Trigonal Sc4CuAuZnAl from first principles

Sc4CuAuZnAl was derived from Sc4Cu2ZnAl (R-3m) by making a 3 + 3 superlattice of Cu and Au (0001) planes ({111} on the underlying cubic axes).

The geometry is from r2SCAN (500 eV cutoff) under symmetry constraints. Values from the hybrid HSE06 and PBEsol follow a separate relaxation.

Computing times, on virtual CPUs of a shared AMD EPYC server
Method | k-points | One run
r2SCAN | 7×7×1 | 94 s on 1 CPU
PBEsol | 7×7×1 | 63 s on 1 CPU
r2SCAN+SOC | 7×7×1 | 91 s on 4 CPUs
HSE06 | 7×7×1 | 80 s on 8 CPUs
One run is the wall time to compute the 24-atom cell from scratch, at fixed geometry with those k-points, plus any analysis of its bands, orbitals and charges, which differs between methods.

A machine-learned potential finds that this structure, once disturbed, distorts and gains at least 9 meV per atom. HSE06 tends to make a metal's bands too wide and its moments too large, so a GGA is often nearer to measurement. The density of states is a broadened average over interpolated bands, and can be 20% or more from the value at the Fermi level itself. The k-mesh alone can make changes of about 3% in the density of states, so its trend here is hardly resolved.

Method | Formation energy (eV/atom) | Volume per atom (Å³) | Density of states within 0.4 eV of E_F (states/eV per atom)
r2SCAN | −0.504 | 18.66 | 0.71
HSE06 | −0.504 | 18.94 | 0.51
PBEsol | −0.468 | 18.21 | 0.87

It has no band gap in r2SCAN, and the states at the Fermi level are mainly Sc d. It has none in HSE06 either.

At 0 K, the machine-learned potential MACE-MPA-0 finds no imaginary vibration at the zone centre.

The crystal is trigonal (P3m1). Its primitive cell in extended XYZ format, in Å:
24
Lattice="4.724 0 0 2.362 4.0911 0 0 0 23.1771" pbc="T T T"
Al 2.362 1.364 3.749
Al 4.724 2.727 19.357
Al 0 0 11.628
Sc 0 0 2.735
Sc 2.362 1.364 18.35
Sc 4.724 2.727 10.545
Sc 4.724 2.727 4.773
Sc 0 0 20.338
Sc 2.362 1.364 12.687
Sc 2.362 1.364 0.863
Sc 4.724 2.727 16.458
Sc 0 0 8.636
Sc 2.362 1.364 6.764
Sc 4.724 2.727 22.261
Sc 0 0 14.637
Au 0 0 5.687
Au 4.724 2.727 13.404
Au 2.362 1.364 9.807
Cu 2.362 1.364 21.153
Cu 4.724 2.727 2.017
Cu 0 0 17.481
Zn 0 0 23.126
Zn 2.362 1.364 15.602
Zn 4.724 2.727 7.654